Relaxed structures: La3Bi2Te

Films of La3Bi2Te with (11-20) faces were cut to different thicknesses. Each has the bulk's composition, and bare surfaces. Indices refer to the conventional cell of the ordered crystal (P-3m1). The in-plane lattice was held at the bulk's, and all atoms relaxed.

La3Bi2Te (P-3m1), relaxed in r2SCAN+rVV10:
{"group": "P-3m1", "cell": {"a": 4.651, "c": 11.367}, "sites": [["Bi", "2d", "1/3", "2/3", 0.1688], ["La", "1a", 0, 0, 0], ["La", "2d", "1/3", "2/3", 0.6676], ["Te", "1b", 0, 0, 0.5]]}

The (11-20) surface of La3Bi2Te (P-3m1), 4.6 Å film, relaxed in r2SCAN:
12
Lattice="11.4299 0 0 0 8.0975 0 0 0 15.3026" pbc="T T F"
Bi 9.482 1.349 6.33
Bi 1.947 6.748 6.33
Te 5.715 4.049 6.357
La 3.824 1.344 6.854
La 0 4.049 6.851
La 7.606 6.754 6.854
La 7.606 2.705 8.449
La 3.824 5.393 8.449
La 0 0 8.451
Te 5.715 0 8.945
Bi 1.947 2.699 8.972
Bi 9.482 5.398 8.972

The (11-20) surface of La3Bi2Te (P-3m1), 4.6 Å film, relaxed in PBEsol:
12
Lattice="11.2403 0 0 0 7.9765 0 0 0 15.3026" pbc="T T F"
Bi 9.32 1.33 6.348
Bi 1.921 6.646 6.348
Te 5.62 3.988 6.366
La 3.778 1.329 6.838
La 0 3.988 6.837
La 7.462 6.647 6.838
La 0 0 8.465
La 7.462 2.659 8.464
La 3.778 5.318 8.464
Te 5.62 0 8.936
Bi 1.921 2.658 8.954
Bi 9.32 5.318 8.954

The (11-20) surface of La3Bi2Te (P-3m1), 4.6 Å film, relaxed in r2SCAN+rVV10:
12
Lattice="11.3662 0 0 0 8.0568 0 0 0 15.3026" pbc="T T F"
Bi 9.428 1.344 6.333
Bi 1.938 6.713 6.333
Te 5.683 4.028 6.353
La 3.808 1.337 6.844
La 0 4.028 6.843
La 7.558 6.72 6.844
La 0 0 8.46
La 7.558 2.691 8.458
La 3.808 5.365 8.458
Te 5.683 0 8.95
Bi 1.938 2.684 8.97
Bi 9.428 5.373 8.97

The (11-20) surface of La3Bi2Te (P-3m1), 6.9 Å film, relaxed in r2SCAN:
18
Lattice="11.4299 0 0 0 8.0975 0 0 0 17.6052" pbc="T T F"
Bi 9.486 1.347 6.354
Bi 1.944 6.751 6.354
Te 5.715 4.049 6.499
La 3.837 1.281 6.646
La 0 4.049 6.619
La 7.593 6.817 6.646
La 0 0 8.803
Te 5.715 0 8.803
Bi 1.927 2.685 8.803
La 7.659 2.683 8.803
La 3.771 5.415 8.803
Bi 9.503 5.412 8.803
La 3.837 1.281 10.96
La 0 4.049 10.986
La 7.593 6.817 10.96
Te 5.715 4.049 11.106
Bi 9.486 1.347 11.251
Bi 1.944 6.751 11.251

The (11-20) surface of La3Bi2Te (P-3m1), 6.9 Å film, relaxed in PBEsol:
18
Lattice="11.2403 0 0 0 7.9765 0 0 0 17.6052" pbc="T T F"
Bi 9.332 1.311 6.378
Bi 1.908 6.666 6.378
Te 5.62 3.988 6.52
La 0 3.988 6.632
La 3.794 1.292 6.669
La 7.446 6.684 6.669
La 0 0 8.803
Te 5.62 0 8.803
La 7.515 2.631 8.803
Bi 1.894 2.654 8.803
La 3.725 5.345 8.803
Bi 9.346 5.323 8.803
La 3.794 1.292 10.936
La 7.446 6.684 10.936
La 0 3.988 10.974
Te 5.62 3.988 11.085
Bi 9.332 1.311 11.227
Bi 1.908 6.666 11.227

The (11-20) surface of La3Bi2Te (P-3m1), 6.9 Å film, relaxed in r2SCAN+rVV10:
18
Lattice="11.3662 0 0 0 8.0568 0 0 0 17.6052" pbc="T T F"
Bi 9.433 1.337 6.358
Bi 1.933 6.719 6.358
Te 5.683 4.028 6.503
La 3.821 1.282 6.642
La 0 4.028 6.618
La 7.545 6.775 6.642
La 0 0 8.803
Te 5.683 0 8.803
Bi 1.918 2.672 8.803
La 7.617 2.665 8.803
La 3.749 5.392 8.803
Bi 9.448 5.385 8.803
La 3.821 1.282 10.964
La 0 4.028 10.987
La 7.545 6.775 10.964
Te 5.683 4.028 11.102
Bi 9.433 1.337 11.247
Bi 1.933 6.719 11.247

The (11-20) surface of La3Bi2Te (P-3m1), 9.2 Å film, relaxed in r2SCAN:
24
Lattice="11.4299 0 0 0 8.0975 0 0 0 19.9077" pbc="T T F"
Bi 9.459 1.339 6.309
Bi 1.971 6.759 6.309
Te 5.715 4.049 6.396
La 3.835 1.306 6.734
La 0 4.049 6.661
La 7.595 6.792 6.734
La 0 0 8.622
La 7.615 2.683 8.673
La 3.815 5.414 8.673
Bi 1.905 2.712 8.822
Bi 9.525 5.385 8.822
Te 5.715 0 8.896
Te 5.715 4.049 11.012
Bi 9.525 1.336 11.086
Bi 1.905 6.761 11.086
La 3.815 1.365 11.234
La 7.615 6.732 11.234
La 0 4.049 11.285
La 0 0 13.247
La 7.595 2.743 13.174
La 3.835 5.355 13.174
Te 5.715 0 13.511
Bi 1.971 2.71 13.599
Bi 9.459 5.388 13.599

The (11-20) surface of La3Bi2Te (P-3m1), 9.2 Å film, relaxed in PBEsol:
24
Lattice="11.2403 0 0 0 7.9765 0 0 0 19.9077" pbc="T T F"
Bi 9.297 1.316 6.354
Te 5.62 3.988 6.437
Bi 1.943 6.66 6.354
La 0 3.988 6.689
La 3.789 1.308 6.777
La 7.451 6.669 6.777
La 0 0 8.649
La 7.474 2.639 8.705
La 3.767 5.337 8.705
Te 5.62 0 8.918
Bi 1.868 2.678 8.851
Bi 9.372 5.298 8.851
Te 5.62 3.988 10.989
Bi 9.372 1.31 11.056
Bi 1.868 6.666 11.056
La 3.767 1.349 11.203
La 7.474 6.627 11.203
La 0 3.988 11.259
La 7.451 2.681 13.131
La 3.789 5.296 13.131
La 0 0 13.219
Te 5.62 0 13.47
Bi 1.943 2.672 13.553
Bi 9.297 5.305 13.553

The (11-20) surface of La3Bi2Te (P-3m1), 9.2 Å film, relaxed in r2SCAN+rVV10:
24
Lattice="11.3662 0 0 0 8.0568 0 0 0 19.9077" pbc="T T F"
Bi 9.406 1.332 6.318
Bi 1.96 6.724 6.318
Te 5.683 4.028 6.405
La 3.817 1.306 6.738
La 0 4.028 6.662
La 7.55 6.751 6.738
La 0 0 8.632
La 7.572 2.669 8.684
La 3.795 5.388 8.684
Bi 1.893 2.7 8.83
Bi 9.474 5.356 8.83
Te 5.683 0 8.902
Te 5.683 4.028 11.006
Bi 9.474 1.328 11.077
Bi 1.893 6.729 11.077
La 3.795 1.36 11.224
La 7.572 6.697 11.224
La 0 4.028 11.276
La 0 0 13.245
La 7.55 2.723 13.17
La 3.817 5.334 13.17
Te 5.683 0 13.503
Bi 1.96 2.696 13.59
Bi 9.406 5.361 13.59
